MgSiP2O8 (Amm2)

The starting structure is that of BiPO4 (P2_1/m), with Bi replaced by equal parts of Mg and Si in one ordered arrangement.

VASP relaxed the cell in r2SCAN, with PBE PAW potentials (O, Mg, Si, P), a 520 eV cutoff, Gaussian smearing of 0.02 eV. That geometry also served for the hybrid HSE06@PBE (GPAW). A copy was also relaxed with PBEsol (Quantum ESPRESSO) and the machine-learned potential MACE-MPA-0+D3(BJ).

Computing times, on virtual CPUs of a shared Intel Xeon server
Method | k-points | One run
r2SCAN (VASP) | 4×5×5 | not given
r2SCAN (GPAW) | 4×5×5 | 3.6 min on 6 CPUs
PBEsol (Quantum ESPRESSO) | 4×5×5 | not given
TPSS (VASP) | 4×5×5 | not given
HSE06@PBE (GPAW) | 3×3×3 | 4.6 min on 2 CPUs
MACE-MPA-0+D3(BJ) | n/a | under 1 s on 1 CPU
One run is the wall time to compute the 12-atom cell from scratch, at fixed geometry with those k-points, plus any analysis of its bands, orbitals and charges, which differs between methods.

The formation energy's elemental references include orthorhombic P.

Orthorhombic, Amm2 (No. 38), with a = 5.687 Å, b = 6.159 Å, c = 6.928 Å
O 4c (0.225, 0, 0.818), 4e (1/2, 0.205, 0.449), 4c (0.308, 0, 0.169), 4d (0, 0.305, 0.054)
Mg 2a (0, 0, 0.069)
Si 2b (1/2, 0, 0.948)
P 2a (0, 0, 0.677), 2b (1/2, 0, 0.326)

Mg has 6 O at 1.88 to 2.16 Å; Si has 6 O at 1.80 to 1.88 Å; P has 4 O at 1.47 to 1.61 Å.

Band gap (eV): r2SCAN gives 4.35, HSE06@PBE gives 5.60, PBEsol gives 3.44
Formation energy (eV/atom): r2SCAN gives −2.526, PBEsol gives −2.361, MACE-MPA-0+D3(BJ) gives −2.504
Volume per atom (Å³): r2SCAN gives 10.11, PBEsol gives 10.27, MACE-MPA-0+D3(BJ) gives 10.22
Bulk modulus (GPa): MACE-MPA-0+D3(BJ) gives 89
Harmonic-mean electron mass (m_e): r2SCAN gives 0.488
Harmonic-mean hole mass (m_e): r2SCAN gives 2.41

In r2SCAN the gap is indirect; the valence edge is mainly O p; the conduction edge is mainly Si s and O s.

At 0 K, MACE-MPA-0+D3(BJ) finds no imaginary vibration in a supercell of 48 atoms.